Relaxed structures: Ni4SiGe3

A uniaxial stress strained Ni4SiGe3 along [001]. Positive strain is tensile. Indices refer to the conventional cell of the ordered crystal (Pm). The atoms and the rest of the lattice relaxed, so that the only stress is the imposed one.

Ni4SiGe3 (Pm), -1% uniaxial strain along [001], relaxed in PBEsol (GPAW):
{"group": "Pm", "cell": {"a": 5.282, "b": 3.431, "c": 5.637, "beta": 90.06}, "sites": [["Ge", "1a", 0.6887, 0, 0.0922], ["Ge", "1b", 0.3148, 0.5, 0.9087], ["Ge", "1b", 0.8149, 0.5, 0.5867], ["Ni", "1a", 0.0103, 0, 0.8088], ["Ni", "1a", 0.5034, 0, 0.6814], ["Ni", "1b", 0.4824, 0.5, 0.316], ["Ni", "1b", 0.9996, 0.5, 0.1941], ["Si", "1a", 0.186, 0, 0.4122]]}

Ni4SiGe3 (Pm), +1% uniaxial strain along [001], relaxed in PBEsol (GPAW):
{"group": "Pm", "cell": {"a": 5.277, "b": 3.391, "c": 5.75, "beta": 90.01}, "sites": [["Ge", "1a", 0.6901, 0, 0.9117], ["Ge", "1b", 0.3135, 0.5, 0.0873], ["Ge", "1b", 0.8137, 0.5, 0.4171], ["Ni", "1a", 0.009, 0, 0.1934], ["Ni", "1a", 0.5021, 0, 0.3171], ["Ni", "1b", 0.0007, 0.5, 0.8038], ["Ni", "1b", 0.4836, 0.5, 0.6853], ["Si", "1a", 0.1874, 0, 0.5844]]}

Ni4SiGe3 (Pm), +2% uniaxial strain along [001], relaxed in PBEsol (GPAW):
{"group": "Pm", "cell": {"a": 5.271, "b": 3.373, "c": 5.807, "beta": 90.05}, "sites": [["Ge", "1a", 0.6907, 0, 0.9133], ["Ge", "1b", 0.3128, 0.5, 0.0856], ["Ge", "1b", 0.8132, 0.5, 0.4187], ["Ni", "1a", 0.0084, 0, 0.1945], ["Ni", "1a", 0.5014, 0, 0.3164], ["Ni", "1b", 0.0011, 0.5, 0.8027], ["Ni", "1b", 0.4842, 0.5, 0.686], ["Si", "1a", 0.1881, 0, 0.5829]]}

Ni4SiGe3 (Pm), +2% uniaxial strain along [001], other dimensions held, relaxed in PBEsol (GPAW):
{"group": "Pm", "cell": {"a": 5.281, "b": 3.41, "c": 5.807, "beta": 90.03}, "sites": [["Ge", "1a", 0.6912, 0, 0.088], ["Ge", "1b", 0.3122, 0.5, 0.9131], ["Ge", "1b", 0.8127, 0.5, 0.5825], ["Ni", "1a", 0.0083, 0, 0.805], ["Ni", "1a", 0.5013, 0, 0.684], ["Ni", "1b", 0.0013, 0.5, 0.1978], ["Ni", "1b", 0.4843, 0.5, 0.3136], ["Si", "1a", 0.1886, 0, 0.4159]]}
